Relaxed structures from a DFT study of Sr on Ti's site in BaTiO3 (R3m)

They can include metastable forms and reference structures, such as a clean host or a free molecule. Learned potentials proposed many of the starting structures, and made any amorphous part.

A periodic cell (Ba12O36SrTi11, charge -2), relaxed in r2SCAN:
60
Lattice="-5.6797 6.5584 -4.6628 2.8399 8.198 4.6628 5.6797 6.5584 -4.6628" pbc="T T T"
Ba 0.001 13.123 -9.314
O 1.629 12.163 -7.069
Ba -0.006 9.847 -6.981
O -2.866 9.779 -6.936
O 2.866 9.772 -6.936
Sr -0.003 13.11 -5.798
Ba -2.843 11.473 -4.652
O -2.816 6.534 -4.623
O 2.817 6.523 -4.624
O 1.432 8.976 -4.565
O 4.257 9.074 -4.632
Ba 2.847 11.493 -4.637
O 4.264 13.992 -4.574
O 2.861 16.436 -4.556
O -1.418 8.984 -4.549
O 0.013 11.286 -4.411
O 1.566 14.057 -4.422
Ti 5.68 9.835 -3.557
Ti -0.002 9.74 -3.491
Ti 2.916 14.805 -3.512
O 4.056 5.6 -2.409
O 5.675 8.441 -2.409
O -1.367 5.753 -2.271
O 1.367 5.756 -2.272
Ba -2.84 8.186 -2.32
Ba 2.846 8.201 -2.304
O -4.221 10.709 -2.29
O 4.234 10.719 -2.298
Ba 0.006 13.115 -2.298
Ba 5.676 13.117 -2.318
O 0.006 8.176 -2.22
O -1.463 10.625 -2.228
O 1.46 10.62 -2.227
O -2.859 13.105 -2.195
O 2.863 13.122 -2.227
O -1.424 15.598 -2.189
O 1.421 15.641 -2.219
O 4.285 15.619 -2.23
Ti -0.002 6.503 -1.207
Ti -2.846 11.472 -1.227
Ti 2.843 11.505 -1.202
Ti -0.005 16.395 -1.233
Ti 5.677 16.424 -1.197
O 1.417 2.53 0.043
O -0.004 4.99 0.04
Ba 0.015 9.856 0.006
Ba 5.664 9.851 0.012
O -1.381 12.291 0.026
O 1.454 12.284 0.03
O 4.232 12.251 0.047
O 7.059 12.264 0.035
Ba 2.84 14.739 0.011
O 1.411 7.404 0.098
O 2.823 9.831 0.105
O 4.112 7.46 0.261
Ti -0.013 13.121 1.075
Ti 5.69 13.117 1.08
Ti 2.759 8.236 1.151
Ba 2.843 11.481 2.324
O 1.395 9.02 2.459

A periodic cell (Ba12O36SrTi11), relaxed in r2SCAN:
60
Lattice="-5.6797 6.5584 -4.6628 2.8399 8.198 4.6628 5.6797 6.5584 -4.6628" pbc="T T T"
O 1.696 11.988 -6.997
Sr 0.123 13.038 -5.886
Ti 2.775 8.273 -5.814
Ba -5.667 6.551 -4.658
O 1.432 9.102 -4.655
O 1.4 18.808 -4.651
O 2.809 6.518 -4.625
Ba 0.023 6.566 -4.649
O -4.278 9.017 -4.607
O 4.266 9.025 -4.622
O -1.33 9.178 -4.603
Ba 2.904 11.487 -4.614
Ba 0.027 16.372 -4.642
O 2.889 16.414 -4.569
O -2.771 6.566 -4.536
O -1.473 13.848 -4.398
O 1.601 14.006 -4.403
O -1.025 12.466 -4.056
Ti 5.643 9.779 -3.527
Ti 2.951 14.812 -3.541
Ti -0.039 9.691 -3.295
O 4.076 5.582 -2.421
O 5.664 8.403 -2.376
O 1.376 10.682 -2.411
Ba 2.829 18.005 -2.373
O -1.345 5.75 -2.287
O 1.355 5.755 -2.302
Ba -2.841 8.195 -2.326
O 0.029 8.194 -2.299
Ba 2.859 8.164 -2.293
O -4.203 10.688 -2.29
O 4.239 10.672 -2.318
Ba 5.678 13.108 -2.308
O -0.036 17.956 -2.309
O -1.401 10.578 -2.244
O -2.859 13.101 -2.198
O 2.926 13.094 -2.216
O -1.378 15.568 -2.193
O 1.451 15.646 -2.199
O 4.319 15.601 -2.245
Ba 0.165 13.222 -2.113
Ti -2.846 11.499 -1.251
Ti -0.023 6.439 -1.178
Ti 2.925 11.538 -1.178
Ti -0.011 16.41 -1.241
Ba 2.626 4.805 -0.089
O -0.063 4.968 0.013
O -1.377 7.433 0.041
Ba 0.033 9.851 0.037
O 1.513 12.201 0.034
O 4.243 12.198 0.016
O -1.341 12.29 0.018
O 1.42 7.367 0.085
O 2.91 9.675 0.052
Ti 0.029 13.098 1.093
Ti 5.713 13.121 1.081
Ti 2.685 8.196 1.22
Ba 2.858 11.433 2.317
O 1.457 8.964 2.416
O 0.112 11.351 2.362

A periodic cell (Ba26O78SrTi25, charge -2), relaxed in r2SCAN:
130
Lattice="-2.8399 11.4772 -4.6628 -8.5196 -1.6396 -9.3255 -5.6797 6.5584 9.3255" pbc="T T T"
O -9.702 8.889 -11.74
O -9.932 4.107 -11.591
Sr -11.362 9.827 -10.487
O -8.508 3.323 -9.293
Ba -8.504 8.176 -9.331
O -9.959 5.704 -9.245
O -11.38 8.013 -9.072
O -12.951 10.737 -9.09
O -9.78 10.753 -9.096
Ti -8.508 1.621 -8.275
Ti -11.35 6.452 -8.194
Ti -8.439 11.53 -8.201
O -8.518 0.259 -7.077
Ba -8.512 4.912 -6.999
Ba -11.35 9.831 -6.967
Ba -5.674 9.831 -7.011
O -9.986 2.517 -6.932
O -7.049 2.522 -6.938
O -11.384 4.88 -6.869
O -5.668 4.907 -6.911
O -9.904 7.346 -6.875
O -7.112 7.373 -6.929
O -8.484 9.803 -6.895
O -12.772 12.329 -6.891
O -9.933 12.336 -6.88
Ti -11.36 3.243 -5.899
Ti -5.677 3.272 -5.914
Ti -8.489 8.204 -5.904
Ti -11.385 13.127 -5.9
Ba -8.515 1.649 -4.657
Ba -5.688 6.545 -4.673
Ba -11.349 6.551 -4.665
Ba -14.194 11.474 -4.659
Ba -8.528 11.472 -4.67
O -4.224 -0.793 -4.584
O -5.64 1.66 -4.589
O -9.911 4.089 -4.573
O -7.116 4.095 -4.584
O -4.233 4.127 -4.586
O -8.51 6.501 -4.571
O -12.764 9.022 -4.581
O -9.974 9.018 -4.584
O -7.149 8.964 -4.611
O -4.298 8.989 -4.646
O -11.351 11.428 -4.585
O -5.715 11.446 -4.644
O -15.582 13.917 -4.645
O -12.709 13.912 -4.612
O -9.898 13.95 -4.562
Ti -8.514 4.908 -3.578
Ti -2.84 4.914 -3.583
Ti -11.36 9.828 -3.577
Ti -5.676 9.84 -3.617
Ti -14.208 14.743 -3.608
O -4.497 10.51 -2.411
Ba -11.356 3.285 -2.337
O -8.512 3.254 -2.261
Ba -5.679 3.279 -2.33
O -2.85 3.258 -2.263
O -9.95 5.75 -2.267
O -5.718 8.108 -2.265
Ba -14.192 8.199 -2.349
O -11.341 8.162 -2.268
Ba -8.521 8.183 -2.349
Ba -2.834 8.182 -2.342
O -12.791 10.638 -2.263
O -7.193 10.656 -2.27
O -14.159 13.042 -2.277
Ba -11.363 13.108 -2.344
Ba -5.692 13.108 -2.347
O -12.687 15.587 -2.27
O -4.22 0.854 -2.241
O -12.757 5.747 -2.247
O -7.079 5.714 -2.239
O -4.278 5.74 -2.248
O -9.944 10.666 -2.245
O -8.524 13.088 -2.244
Ti -11.354 6.546 -1.256
Ti -5.672 6.548 -1.251
Ti -8.53 11.473 -1.253
Ti -2.813 1.648 -1.244
Ti -14.198 11.435 -1.244
O -1.414 2.494 0.015
Ba -14.19 4.915 -0.014
O -11.314 4.894 0.015
Ba -8.511 4.908 -0.012
Ba -2.84 4.9 -0.01
O -12.774 7.412 0.014
Ba -11.359 9.837 -0.014
Ba -5.701 9.815 -0.002
Ba -8.545 14.759 -0.007
O -4.267 2.465 0.101
O -5.681 4.875 0.09
O -4.264 7.329 0.091
O -9.917 7.386 0.088
O -7.126 7.388 0.087
O -8.521 9.804 0.083
O -12.755 12.319 0.077
O -9.98 12.301 0.079
O -7.141 12.31 0.084
O -11.362 14.733 0.079
O -5.725 14.765 0.087
Ti -5.682 3.274 1.086
Ti -8.519 8.191 1.081
Ti -11.364 13.107 1.081
Ti -5.774 13.152 1.126
Ba -5.688 6.545 2.334
Ba -11.345 6.555 2.31
Ba -8.539 11.47 2.329
O -7.094 4.116 2.426
O -4.239 4.096 2.425
O -8.515 6.54 2.41
O -9.955 9.026 2.409
O -7.091 9.024 2.414
O -5.724 11.444 2.45
O -9.918 13.942 2.393
O -7.15 13.942 2.427
O -8.524 16.378 2.42
O -4.319 9.001 2.457
Ti -8.521 4.916 3.409
Ti -5.683 9.832 3.416
Ti -8.546 14.763 3.421
Ba -8.505 8.207 4.652
O -7.063 5.755 4.751
O -4.289 5.76 4.758
O -5.694 8.175 4.764
O -7.133 10.665 4.757
O -8.528 13.099 4.754
Ti -5.676 6.556 5.739
O -7.111 7.388 7.084

A periodic cell (Ba12O36SrTi11, charge -2), relaxed in r2SCAN:
60
Lattice="-5.6797 6.5584 -4.6628 2.8399 8.198 4.6628 5.6797 6.5584 -4.6628" pbc="T T T"
Ba 0.006 13.117 -9.264
O 1.567 12.209 -7.176
Ba 0.013 9.83 -6.915
Sr 0.015 13.124 -5.775
Ti -2.816 8.193 -5.691
Ti 2.864 8.162 -5.725
O -4.226 9.056 -4.674
O 4.203 9.056 -4.694
O 1.403 18.808 -4.677
Ba 0.012 6.554 -4.59
O -1.468 8.963 -4.619
O 1.422 8.98 -4.586
Ba -2.819 11.486 -4.594
Ba 2.858 11.487 -4.601
Ba 0.017 16.392 -4.587
O 2.86 16.471 -4.622
O -0.028 11.25 -4.48
O 1.625 14.089 -4.497
Ti -2.749 4.877 -3.399
Ti 2.794 4.859 -3.411
Ti 0.048 9.819 -3.384
Ti 5.711 9.927 -3.428
Ti 2.848 14.747 -3.329
O 4.107 5.636 -2.475
O 5.642 8.39 -2.496
Ba 0.008 3.283 -2.255
O -1.417 5.712 -2.347
O 1.41 5.703 -2.327
O -0.013 8.133 -2.275
Ba -2.815 8.203 -2.252
Ba 2.852 8.187 -2.271
O -1.442 10.608 -2.268
O 1.413 10.605 -2.28
O 4.244 10.709 -2.337
Ba 0.008 13.113 -2.261
Ba 5.685 13.139 -2.253
O 2.859 13.157 -2.28
O 1.457 15.616 -2.276
O 4.278 15.639 -2.286
Ti 2.861 11.443 -1.054
Ti 0.023 6.607 -1.048
Ti -2.799 11.46 -1.036
O -1.426 12.278 -0.055
O 0.014 14.777 -0.051
O -0.014 4.945 -0.018
O -1.366 7.37 0.04
O 1.364 7.366 0.022
O 2.807 9.903 0.034
O 1.438 12.291 -0.046
O 4.224 12.261 -0.014
O 5.654 14.77 -0.014
Ba 0 9.829 0.081
O 4.054 7.509 0.16
Ti 2.865 8.193 1.334
O 1.406 4.133 2.303
O 5.657 11.448 2.313
O 0.013 11.488 2.315
O 2.804 6.6 2.381
O 1.379 9.046 2.394
O 4.21 9.03 2.391

A periodic cell (Ba26O78SrTi25, charge -2), relaxed in r2SCAN:
130
Lattice="-2.8399 11.4772 -4.6628 -8.5196 -1.6396 -9.3255 -5.6797 6.5584 9.3255" pbc="T T T"
Ba -11.341 9.831 -13.902
O -9.705 8.923 -11.656
O -9.931 4.122 -11.485
Sr -11.366 9.831 -10.384
O -8.511 3.346 -9.196
Ba -8.504 8.186 -9.222
O -9.958 5.718 -9.144
O -7.062 10.687 -9.143
O -14.247 13.124 -9.132
O -11.388 8.014 -8.975
O -12.954 10.741 -8.988
O -9.777 10.749 -8.997
Ti -8.5 1.618 -8.176
Ti -11.333 6.464 -8.078
Ti -8.456 11.545 -8.092
O -8.521 0.272 -6.966
Ba -8.511 4.917 -6.889
Ba -11.354 9.834 -6.859
Ba -5.676 9.837 -6.912
O -9.992 2.529 -6.819
O -7.047 2.532 -6.837
O -11.387 4.886 -6.766
O -5.669 4.913 -6.813
O -9.916 7.345 -6.777
O -12.84 7.364 -6.764
O -7.12 7.375 -6.826
O -8.49 9.8 -6.788
O -12.769 12.327 -6.786
O -9.923 12.331 -6.783
Ti -11.357 3.253 -5.792
Ti -5.682 3.278 -5.812
Ti -8.486 8.211 -5.794
Ti -11.393 13.125 -5.792
Ba -8.517 1.661 -4.551
Ba -5.687 6.549 -4.564
Ba -11.351 6.554 -4.554
Ba -8.53 11.475 -4.564
O -5.642 1.663 -4.483
O -9.914 4.092 -4.466
O -7.111 4.097 -4.487
O -4.23 4.133 -4.478
O -8.513 6.501 -4.468
O -12.772 9.023 -4.48
O -9.977 9.018 -4.484
O -7.155 8.966 -4.51
O -4.304 8.996 -4.538
O -11.351 11.427 -4.481
O -5.714 11.45 -4.538
Ba -14.193 11.463 -4.55
O -15.587 13.916 -4.538
O -12.708 13.919 -4.522
O -9.895 13.946 -4.458
Ti -8.508 4.915 -3.467
Ti -2.839 4.913 -3.471
Ti -11.353 9.815 -3.46
Ti -5.668 9.844 -3.521
Ti -14.217 14.695 -3.471
O -4.504 10.513 -2.302
Ba -5.692 13.117 -2.25
O -8.509 3.25 -2.16
Ba -11.354 3.284 -2.227
Ba -5.683 3.289 -2.221
O -2.848 3.267 -2.156
O -9.948 5.755 -2.171
O -5.72 8.105 -2.159
Ba -14.187 8.199 -2.243
O -11.347 8.174 -2.166
Ba -8.523 8.187 -2.239
Ba -2.84 8.175 -2.229
O -12.801 10.656 -2.16
O -7.199 10.663 -2.161
O -14.163 13.083 -2.202
Ba -11.362 13.108 -2.241
O -12.686 15.589 -2.161
O -4.219 0.858 -2.135
O -7.089 5.713 -2.138
O -4.281 5.743 -2.141
O -12.759 5.754 -2.143
O -9.949 10.669 -2.145
O -8.524 13.09 -2.137
Ti -8.524 11.477 -1.15
Ti -2.826 1.654 -1.14
Ti -11.345 6.516 -1.135
Ti -5.668 6.557 -1.138
Ti -14.186 11.429 -1.12
O -1.407 2.505 0.124
O -11.318 4.915 0.102
Ba -8.519 4.905 0.097
Ba -2.841 4.904 0.099
O -12.779 7.424 0.124
Ba -11.352 9.835 0.085
Ba -5.7 9.813 0.105
Ba -8.544 14.767 0.092
O -4.264 2.467 0.204
O -5.683 4.871 0.197
O -4.267 7.327 0.19
O -9.917 7.39 0.191
O -7.128 7.387 0.19
O -8.522 9.809 0.187
O -12.769 12.327 0.164
O -9.99 12.307 0.186
O -7.145 12.313 0.189
O -11.364 14.737 0.183
Ti -5.687 3.28 1.195
Ti -8.514 8.199 1.191
Ti -11.357 13.115 1.19
Ti -5.778 13.15 1.227
Ba -5.686 6.546 2.438
Ba -11.34 6.553 2.414
Ba -8.536 11.466 2.439
O -7.093 4.116 2.527
O -4.238 4.1 2.53
O -8.515 6.543 2.513
O -9.954 9.03 2.512
O -7.095 9.021 2.516
O -9.924 13.944 2.494
O -7.152 13.944 2.534
O -8.525 16.375 2.529
O -5.728 11.444 2.554
Ti -8.526 4.924 3.518
Ti -5.676 9.832 3.524
Ti -8.537 14.755 3.524
Ba -8.506 8.208 4.756
O -7.058 5.758 4.86
O -4.294 5.766 4.871
O -5.697 8.178 4.87
O -7.135 10.67 4.865
O -8.53 13.11 4.855
Ti -5.676 6.562 5.852
O -7.119 7.398 7.195

A periodic cell (Ba12O36SrTi11, charge -2), relaxed in HSE06:
60
Lattice="-5.6797 6.5584 -4.6628 2.8399 8.198 4.6628 5.6797 6.5584 -4.6628" pbc="T T T"
O 1.652 12.152 -7.051
O 2.865 9.749 -6.919
O -2.867 9.763 -6.917
Sr -0.001 13.113 -5.809
O -2.817 6.526 -4.613
O 2.816 6.512 -4.617
O 4.263 9.076 -4.622
Ba 2.864 11.472 -4.646
O 4.252 13.996 -4.553
O -1.403 8.988 -4.527
O 1.421 8.972 -4.548
O 2.862 16.426 -4.538
O 0.016 11.283 -4.398
O 1.568 14.052 -4.407
Ti 5.672 9.814 -3.594
Ti 2.918 14.814 -3.551
Ti 0.005 9.734 -3.529
O 4.037 5.591 -2.396
O 5.672 8.465 -2.403
Ba 2.832 18.036 -2.351
O 1.355 5.767 -2.251
Ba -2.827 8.197 -2.346
Ba 2.827 8.214 -2.331
O -4.207 10.718 -2.272
O 4.215 10.73 -2.268
Ba 0.008 13.109 -2.305
Ba 5.671 13.107 -2.34
O -1.352 5.765 -2.245
O 0.005 8.176 -2.204
O -1.47 10.636 -2.214
O 1.473 10.638 -2.199
O -2.856 13.092 -2.177
O 2.856 13.107 -2.209
O -1.408 15.602 -2.169
O 1.41 15.643 -2.2
O 4.286 15.614 -2.211
Ti -2.845 11.471 -1.264
Ti 0 16.401 -1.263
Ti 0.003 6.505 -1.237
Ti 2.844 11.517 -1.225
Ti 5.678 16.417 -1.243
Ba 2.817 4.907 -0.006
Ba 0.013 9.854 -0.018
Ba 5.663 9.874 -0.01
O -1.369 12.297 0.037
O 7.052 12.267 0.044
Ba 2.837 14.726 -0.002
O 1.404 2.537 0.055
O -0.007 4.991 0.054
O 1.422 7.412 0.123
O 2.821 9.816 0.128
O 1.443 12.286 0.058
O 4.24 12.256 0.072
O 4.112 7.459 0.277
Ti -0.033 13.137 1.046
Ti 5.715 13.131 1.046
Ti 2.76 8.238 1.119
Ba 2.843 11.487 2.299
O 1.393 9.017 2.477
Ba 2.84 8.198 4.649

A periodic cell (Ba12O36SrTi11, charge -1, net moment 1 μB), relaxed in HSE06:
60
Lattice="-5.6797 6.5584 -4.6628 2.8399 8.198 4.6628 5.6797 6.5584 -4.6628" pbc="T T T"
O -2.88 9.75 -6.919
O 1.925 12.272 -6.921
Sr 0.038 13.081 -5.857
Ba -2.845 11.458 -4.657
O 2.802 6.497 -4.607
O 4.263 9.068 -4.629
Ba 2.882 11.45 -4.59
O 4.238 13.974 -4.573
O -1.427 8.982 -4.546
O 1.408 8.964 -4.54
O 2.862 16.42 -4.54
O 0.004 11.268 -4.42
O 1.537 14.061 -4.382
Ti 5.682 9.807 -3.603
Ti 2.904 14.818 -3.555
Ti 0.031 9.737 -3.522
O 3.989 5.593 -2.372
O 5.672 8.457 -2.412
Ba 0.003 3.297 -2.338
O -1.432 5.72 -2.311
O 1.226 5.76 -2.252
Ba -2.813 8.246 -2.349
Ba 2.852 8.209 -2.333
O -4.205 10.72 -2.274
Ba 0.011 13.101 -2.331
Ba 5.678 13.112 -2.315
O 5.673 17.921 -2.263
Ba 2.83 18.009 -2.336
O -0.035 8.18 -2.193
O 1.458 10.621 -2.21
O -1.463 10.676 -2.195
O 4.207 10.714 -2.249
O -2.861 13.102 -2.189
O 2.847 13.092 -2.204
O -1.445 15.586 -2.23
O 4.27 15.595 -2.212
O 1.406 15.657 -2.206
Ti -2.852 11.484 -1.27
Ti 0.022 16.412 -1.251
Ti 5.672 16.411 -1.251
Ti 2.864 11.511 -1.232
Ti 0.109 6.621 -1.071
O 1.395 2.53 0.037
Ba 0.014 9.868 -0.007
Ba 5.682 9.87 -0.024
O 7.039 12.27 0.049
O -0.006 14.714 -0.007
Ba 2.853 14.747 0.001
O -0.037 4.994 0.07
O 1.382 7.387 0.073
O 2.807 9.802 0.134
O 4.214 12.244 0.073
O -1.436 12.337 0.106
O 1.414 12.285 0.059
O 4.088 7.438 0.218
Ti -0.014 13.131 0.977
Ti 5.711 13.113 1.034
Ti 2.86 8.283 1.17
O 1.375 9.001 2.46
Ba 2.825 8.22 4.619

A periodic cell (Ba12O36SrTi11), relaxed in HSE06:
60
Lattice="-5.6797 6.5584 -4.6628 2.8399 8.198 4.6628 5.6797 6.5584 -4.6628" pbc="T T T"
O 1.714 11.98 -6.979
Ti 2.77 8.262 -5.851
Sr 0.118 13.062 -5.897
Ba 0.025 6.554 -4.653
Ba 0.026 16.396 -4.664
O 2.806 6.499 -4.619
O 4.28 9.02 -4.615
O 1.436 9.097 -4.634
O -1.3 9.205 -4.57
Ba 2.931 11.459 -4.611
O 4.298 14.001 -4.601
O 2.89 16.405 -4.554
O 1.386 18.808 -4.64
O -2.773 6.552 -4.526
O -1.477 13.866 -4.383
O 1.609 14.004 -4.402
O -1.052 12.521 -4.073
Ti 5.643 9.749 -3.568
Ti 2.954 14.813 -3.583
Ti -0.01 9.661 -3.293
O 4.062 5.569 -2.419
Ba -2.827 8.209 -2.355
O 5.669 8.435 -2.375
O 1.378 10.69 -2.398
Ba 2.822 17.974 -2.392
O -1.337 5.757 -2.26
O 1.337 5.766 -2.269
O 0.032 8.197 -2.29
Ba 2.853 8.174 -2.313
O -4.174 10.697 -2.277
O 4.218 10.684 -2.3
Ba 5.682 13.095 -2.321
O -0.045 17.944 -2.296
O -1.394 10.581 -2.222
O -2.86 13.094 -2.175
O 2.921 13.088 -2.203
O -1.369 15.576 -2.17
O 1.438 15.647 -2.179
O 4.318 15.6 -2.226
Ba 0.154 13.219 -2.122
Ti -2.83 11.489 -1.297
Ti -0.015 16.404 -1.281
Ti -0.025 6.406 -1.194
Ti 2.928 11.561 -1.205
Ba 2.635 4.803 -0.094
O -0.054 4.963 0.025
Ba 0.03 9.867 0.028
O 1.499 12.213 0.045
O 4.235 12.199 0.022
O -1.33 12.298 0.038
Ba -2.834 14.736 -0.038
O 1.395 2.471 0.06
O 1.423 7.373 0.113
O 2.902 9.652 0.082
Ti 0.003 13.109 1.076
Ti 5.747 13.123 1.05
Ti 2.65 8.201 1.199
Ba 2.848 11.43 2.282
O 1.45 8.96 2.427
O 0.108 11.327 2.382

A periodic cell (Ba12O36SrTi11), relaxed in DD-RSH-CAM:
60
Lattice="-5.6797 6.5584 -4.6628 2.8399 8.198 4.6628 5.6797 6.5584 -4.6628" pbc="T T T"
O 1.711 11.992 -6.993
Ti 2.775 8.25 -5.853
Sr 0.114 13.083 -5.906
Ba 0.027 6.551 -4.655
Ba 0.026 16.399 -4.671
O 4.281 9.022 -4.619
O 1.439 9.079 -4.616
O -1.286 9.205 -4.552
Ba 2.926 11.456 -4.621
O 4.297 13.998 -4.593
O 2.897 16.402 -4.551
O 1.384 18.806 -4.639
O -2.773 6.544 -4.531
O -1.486 13.891 -4.391
O 1.619 14.012 -4.407
O -1.062 12.559 -4.09
Ti 5.64 9.751 -3.582
Ti 2.959 14.812 -3.586
Ti -0.001 9.647 -3.283
O 4.061 5.565 -2.429
Ba -2.829 8.211 -2.359
O 5.671 8.45 -2.389
O 1.379 10.682 -2.39
Ba 2.826 17.972 -2.391
O -1.336 5.758 -2.253
O 1.331 5.767 -2.257
O 0.03 8.191 -2.276
Ba 2.857 8.172 -2.314
O -4.157 10.702 -2.274
O 4.209 10.688 -2.298
Ba 5.682 13.09 -2.322
O -0.044 17.938 -2.293
O -1.388 10.586 -2.221
O -2.859 13.093 -2.172
O 2.916 13.082 -2.2
O -1.369 15.577 -2.166
O 1.429 15.65 -2.175
O 4.317 15.601 -2.223
Ba 0.151 13.216 -2.13
Ti -2.822 11.489 -1.298
Ti -0.022 16.399 -1.287
Ti -0.026 6.407 -1.193
Ti 2.927 11.565 -1.207
Ba 2.644 4.801 -0.096
O -0.053 4.959 0.025
Ba 0.031 9.87 0.032
O 1.497 12.22 0.044
O 4.236 12.2 0.019
O -1.322 12.299 0.038
Ba -2.833 14.731 -0.04
O 5.647 14.686 0.042
O 1.392 2.476 0.055
O 1.424 7.369 0.123
O 2.892 9.646 0.097
Ti 5.751 13.118 1.047
Ti 0.002 13.112 1.076
Ti 2.645 8.196 1.2
Ba 2.845 11.43 2.274
O 1.443 8.958 2.431
O 0.097 11.32 2.391

A periodic cell (Ba12O36SrTi11, charge -2), relaxed in DD-RSH-CAM:
60
Lattice="-5.6797 6.5584 -4.6628 2.8399 8.198 4.6628 5.6797 6.5584 -4.6628" pbc="T T T"
O 1.657 12.149 -7.068
O 2.863 9.739 -6.913
O -2.861 9.754 -6.915
Sr 0 13.112 -5.795
Ba 2.867 11.477 -4.653
O -2.816 6.519 -4.615
O 2.819 6.503 -4.62
O 4.265 9.079 -4.623
O -1.403 8.982 -4.524
O 1.421 8.971 -4.543
O 4.253 14.006 -4.55
O 2.864 16.426 -4.537
O 0.013 11.272 -4.399
O 1.575 14.059 -4.407
Ti 5.672 9.811 -3.596
Ti 2.92 14.817 -3.551
Ti 0.004 9.728 -3.529
O 4.031 5.583 -2.411
O 5.672 8.471 -2.415
Ba -2.823 8.196 -2.348
Ba 2.827 8.213 -2.336
O -4.203 10.718 -2.266
O 4.209 10.731 -2.265
Ba 0.008 13.108 -2.308
Ba 5.671 13.106 -2.341
Ba 2.839 18.033 -2.345
O -1.348 5.772 -2.243
O 1.352 5.771 -2.243
O 0.006 8.174 -2.199
O -1.477 10.639 -2.209
O 1.477 10.64 -2.198
O -2.856 13.087 -2.175
O 2.855 13.105 -2.204
O -1.403 15.604 -2.169
O 1.407 15.644 -2.198
O 4.289 15.614 -2.213
Ti -2.846 11.475 -1.265
Ti -0.001 16.397 -1.266
Ti 0.003 6.5 -1.235
Ti 2.842 11.523 -1.224
Ti 5.677 16.413 -1.243
Ba 2.811 4.905 -0.011
Ba 0.017 9.861 -0.021
Ba 5.658 9.874 -0.014
O -1.365 12.302 0.036
O 7.047 12.266 0.047
Ba 2.846 14.728 0.004
O 1.402 2.538 0.055
O -0.006 4.989 0.059
O 1.422 7.417 0.124
O 2.818 9.814 0.133
O 1.442 12.292 0.059
O 4.239 12.254 0.071
O 4.101 7.463 0.276
Ti -0.033 13.138 1.045
Ti 5.712 13.131 1.044
Ti 2.756 8.24 1.121
Ba 2.844 11.497 2.305
O 1.388 9.02 2.476
Ba 2.838 8.203 4.637

A periodic cell (Ba12O36SrTi11, charge -1, net moment 1 μB), relaxed in DD-RSH-CAM:
60
Lattice="-5.6797 6.5584 -4.6628 2.8399 8.198 4.6628 5.6797 6.5584 -4.6628" pbc="T T T"
O 1.881 12.243 -6.967
O -2.878 9.741 -6.919
Sr 0.035 13.087 -5.835
Ba -2.843 11.448 -4.664
O 2.804 6.492 -4.609
O 4.263 9.07 -4.627
Ba 2.872 11.449 -4.595
O 4.243 13.976 -4.577
O -1.421 8.975 -4.544
O 1.404 8.959 -4.537
O 2.864 16.415 -4.541
O 0.004 11.256 -4.421
O 1.556 14.061 -4.389
Ti 5.681 9.805 -3.603
Ti 2.913 14.82 -3.558
Ti 0.031 9.732 -3.517
O 3.989 5.59 -2.383
Ba -2.822 8.245 -2.356
O 5.671 8.46 -2.423
Ba 0.003 3.296 -2.338
O -1.402 5.723 -2.316
Ba 2.854 8.218 -2.334
O -4.202 10.72 -2.272
Ba 0.02 13.098 -2.335
Ba 5.673 13.108 -2.313
O 5.671 17.913 -2.256
Ba 2.833 18.012 -2.339
O 1.216 5.769 -2.238
O -0.029 8.184 -2.184
O 1.463 10.627 -2.207
O -1.477 10.671 -2.201
O 4.201 10.719 -2.245
O -2.863 13.098 -2.186
O 2.849 13.091 -2.2
O -1.446 15.589 -2.221
O 4.274 15.595 -2.215
O 1.403 15.655 -2.21
Ti -2.849 11.487 -1.275
Ti 0.028 16.406 -1.256
Ti 5.674 16.411 -1.253
Ti 2.862 11.521 -1.224
Ti 0.126 6.632 -1.049
O 1.39 2.531 0.034
Ba 0.019 9.881 -0.009
Ba 5.679 9.87 -0.029
O 7.035 12.269 0.05
O -0.011 14.714 -0.011
Ba 2.856 14.745 -0.004
O -0.035 4.996 0.075
O 1.386 7.393 0.083
O 2.808 9.801 0.145
O 4.22 12.248 0.074
O -1.428 12.33 0.077
O 1.413 12.294 0.061
O 4.082 7.444 0.23
Ti -0.039 13.137 0.975
Ti 5.715 13.115 1.037
Ti 2.864 8.288 1.182
O 1.374 9.001 2.466
Ba 2.819 8.221 4.622
